Relaxed structures: LaCuOSe

In LaCuOSe, every Se atom was replaced by S or Te. Each began in the structure of LaCuOSe, and the atoms and the lattice relaxed within its symmetry.

LaCuOSe (P4/nmm), relaxed in r2SCAN+D4 (our DFT code):
{"group": "P4/nmm", "origin": 2, "cell": {"a": 4.045, "c": 8.757}, "sites": [["Cu", "2b", 0.25, 0.75, 0.5], ["La", "2c", 0.25, 0.25, 0.8588], ["O", "2a", 0.25, 0.75, 0], ["Se", "2c", 0.25, 0.25, 0.3326]]}

LaCuOSe (P4/nmm), relaxed in rev-vdW-DF2 (CP2K):
{"group": "P4/nmm", "origin": 2, "cell": {"a": 4.085, "c": 8.78}, "sites": [["Cu", "2b", 0.25, 0.75, 0.5], ["La", "2c", 0.25, 0.25, 0.8588], ["O", "2a", 0.25, 0.75, 0], ["Se", "2c", 0.25, 0.25, 0.3276]]}

LaCuOS (P4/nmm), relaxed in rev-vdW-DF2 (CP2K):
{"group": "P4/nmm", "origin": 2, "cell": {"a": 4.006, "c": 8.458}, "sites": [["Cu", "2b", 0.25, 0.75, 0.5], ["La", "2c", 0.25, 0.25, 0.85], ["O", "2a", 0.25, 0.75, 0], ["S", "2c", 0.25, 0.25, 0.3375]]}

LaCuOTe (P4/nmm), relaxed in r2SCAN+D4 (our DFT code):
{"group": "P4/nmm", "origin": 2, "cell": {"a": 4.166, "c": 9.305}, "sites": [["Cu", "2b", 0.25, 0.75, 0.5], ["La", "2c", 0.25, 0.25, 0.8728], ["O", "2a", 0.25, 0.75, 0], ["Te", "2c", 0.25, 0.25, 0.326]]}

LaCuOS (P4/nmm), held on the lattice of LaCuOSe, relaxed in r2SCAN (our DFT code):
{"group": "P4/nmm", "origin": 2, "cell": {"a": 4.057, "c": 8.816}, "sites": [["Cu", "2b", 0.25, 0.75, 0.5], ["La", "2c", 0.25, 0.25, 0.8567], ["O", "2a", 0.25, 0.75, 0], ["S", "2c", 0.25, 0.25, 0.3445]]}

LaCuOS (P4/nmm), held on the lattice of LaCuOSe, relaxed in PBEsol (our DFT code):
{"group": "P4/nmm", "origin": 2, "cell": {"a": 4.016, "c": 8.636}, "sites": [["Cu", "2b", 0.25, 0.75, 0.5], ["La", "2c", 0.25, 0.25, 0.8544], ["O", "2a", 0.25, 0.75, 0], ["S", "2c", 0.25, 0.25, 0.3441]]}
